Relaxed structures: K2Mg3Ga3

One point defect at a time was put into K2Mg3Ga3: Mg-on-Ga antisite (next to 4 Ga and 4 K); Mg vacancy (next to 4 Ga and 4 K); Mg vacancy (next to 4 Ga, 4 K and 6 Mg). The perfect cell has 32 atoms. Its lattice was held, and the atoms relaxed.

A neutral Mg-on-Ga antisite (next to 4 Ga and 4 K) in K2Mg3Ga3 (R3m), 32-atom cell, relaxed in PBEsol:
{"group": "R3m", "cell": {"a": 10.128, "c": 24.768}, "sites": [["Ga", "3a", 0, 0, 0.2507], ["Ga", "3a", 0, 0, 0.7496], ["Ga", "9b", 0.1668, 0.3336, 0.0837], ["Ga", "9b", 0.1669, 0.3338, 0.5832], ["Ga", "9b", 0.1682, 0.3364, 0.2066], ["K", "3a", 0, 0, 0.5024], ["K", "3a", 0, 0, 0.9993], ["K", "9b", 0.0009, 0.5004, 0.9967], ["K", "9b", 0.1703, 0.3407, 0.8357], ["Mg", "3a", 0, 0, 0.1235], ["Mg", "3a", 0, 0, 0.3767], ["Mg", "3a", 0, 0, 0.6262], ["Mg", "3a", 0, 0, 0.8727], ["Mg", "9b", 0.0017, 0.5009, 0.6262], ["Mg", "9b", 0.0027, 0.5014, 0.3765], ["Mg", "9b", 0.1673, 0.3347, 0.4576]]}

A neutral Mg vacancy (next to 4 Ga and 4 K) in K2Mg3Ga3 (R3m), 32-atom cell, relaxed in PBEsol:
{"group": "R3m", "cell": {"a": 10.128, "c": 24.768}, "sites": [["Ga", "3a", 0, 0, 0.2614], ["Ga", "3a", 0, 0, 0.3726], ["Ga", "3a", 0, 0, 0.7491], ["Ga", "9b", 0.0032, 0.5016, 0.2517], ["Ga", "9b", 0.0181, 0.509, 0.3667], ["Ga", "9b", 0.1875, 0.375, 0.0799], ["K", "3a", 0, 0, 0.025], ["K", "3a", 0, 0, 0.4947], ["K", "9b", 0.0086, 0.5043, 0.0043], ["K", "9b", 0.201, 0.402, 0.82], ["Mg", "3a", 0, 0, 0.6272], ["Mg", "3a", 0, 0, 0.8755], ["Mg", "9b", 0.0122, 0.5061, 0.6198], ["Mg", "9b", 0.1755, 0.3511, 0.215], ["Mg", "9b", 0.1763, 0.3526, 0.4652]]}

A neutral Mg vacancy (next to 4 Ga, 4 K and 6 Mg) in K2Mg3Ga3 (R3m), 32-atom cell, relaxed in PBEsol:
{"group": "R3m", "cell": {"a": 10.128, "c": 24.768}, "sites": [["Ga", "3a", 0, 0, 0.2416], ["Ga", "3a", 0, 0, 0.75], ["Ga", "3a", 0, 0, 0.8743], ["Ga", "9b", 0.0056, 0.5028, 0.2502], ["Ga", "9b", 0.0218, 0.5109, 0.7539], ["Ga", "9b", 0.1698, 0.3395, 0.2085], ["K", "3a", 0, 0, 0.0019], ["K", "3a", 0, 0, 0.4864], ["K", "9b", 0.0542, 0.5271, 0.0035], ["K", "9b", 0.17, 0.34, 0.8346], ["Mg", "3a", 0, 0, 0.1241], ["Mg", "3a", 0, 0, 0.6258], ["Mg", "9b", 0.0128, 0.5064, 0.3737], ["Mg", "9b", 0.0221, 0.5111, 0.6207], ["Mg", "9b", 0.1751, 0.3503, 0.4613]]}
